Relaxed structures: Pd3Ni

Films of Pd3Ni with (001) faces were cut to different thicknesses. Each has the bulk's composition, and bare surfaces. Indices refer to the conventional cell of the ordered crystal (C2/c). On the cubic axes of the simpler crystal in which Ni and Pd aren't told apart, (001) is of the type {111}. The in-plane lattice was held at the bulk's, and all atoms relaxed.

The (001) surface of Pd3Ni (C2/c), 4.4 Å film, spin-polarized, relaxed in PBEsol (Quantum ESPRESSO):
8
Lattice="5.369 0 0 -2.6845 4.6584 0 0 0 15.2723" pbc="T T F"
Pd 0.686 1.225 6.52
Pd 2.025 3.548 6.521
Pd -0.664 3.555 6.5
Ni 3.345 1.236 6.708
Ni 2.024 2.001 8.564
Pd -0.686 2.013 8.752
Pd -2.02 4.341 8.772
Pd 0.66 4.348 8.752

The (001) surface of Pd3Ni (C2/c), 6.6 Å film, spin-polarized, relaxed in PBEsol (Quantum ESPRESSO):
12
Lattice="5.369 0 0 -2.6845 4.6584 0 0 0 17.4635" pbc="T T F"
Pd 0.706 1.235 6.548
Pd 2.036 3.539 6.537
Pd -0.659 3.559 6.466
Ni 3.326 1.265 6.718
Pd -0.683 2.023 8.732
Ni 2.014 2.023 8.732
Pd 0.667 4.36 8.702
Pd -2.017 4.345 8.761
Ni 3.326 2.782 10.746
Pd 2.036 0.507 10.927
Pd 0.706 2.812 10.915
Pd 4.71 0.488 10.997

The (001) surface of Pd3Ni (C2/c), 8.8 Å film, spin-polarized, relaxed in PBEsol (Quantum ESPRESSO):
16
Lattice="5.369 0 0 -2.6845 4.6584 0 0 0 19.6547" pbc="T T F"
Pd 2.019 3.541 6.527
Pd -0.678 3.559 6.469
Pd 0.687 1.236 6.56
Ni 3.31 1.269 6.702
Ni 2.016 2.033 8.743
Pd 0.654 4.364 8.689
Pd -0.711 2.029 8.753
Pd -2.033 4.331 8.766
Pd 2.033 0.525 10.889
Pd 0.711 2.827 10.902
Ni 3.353 2.823 10.912
Pd 4.715 0.492 10.965
Ni 2.059 3.587 12.952
Pd 3.35 1.315 13.128
Pd -0.687 3.62 13.095
Pd 0.678 1.297 13.186
